Relaxed structures: SiO2

In SiO2, a fraction x of the Si atoms was replaced by Ge. Every composition used one cell of 9 atoms with 3 of these sites, and the atoms and the lattice relaxed.

SiO2 (P3221), relaxed in r2SCAN (VASP):
{"group": "P3_221", "cell": {"a": 4.925, "c": 5.423}, "sites": [["O", "6c", 0.1449, 0.7313, 0.5482], ["Si", "3a", 0, 0.4691, "1/3"]]}

Si2GeO6 (C2), relaxed in HSE06 (VASP):
{"group": "C2", "cell": {"a": 8.761, "b": 4.967, "c": 5.53, "beta": 90.58}, "sites": [["Ge", "2b", 0, 0.5292, 0.5], ["O", "4c", 0.0713, 0.3286, 0.272], ["O", "4c", 0.1408, 0.7336, 0.6208], ["O", "4c", 0.2137, 0.9387, 0.0476], ["Si", "4c", 0.2332, 0.2346, 0.1632]]}

GeO2 (P3221), relaxed in r2SCAN (VASP):
{"group": "P3_221", "cell": {"a": 4.989, "c": 5.681}, "sites": [["Ge", "3a", 0, 0.45, "1/3"], ["O", "6c", 0.0913, 0.6956, 0.5774]]}

GeO2 (P3221), relaxed in HSE06 (VASP):
{"group": "P3_221", "cell": {"a": 5.065, "c": 5.694}, "sites": [["Ge", "3a", 0, 0.4561, "1/3"], ["O", "6c", 0.107, 0.7052, 0.5709]]}
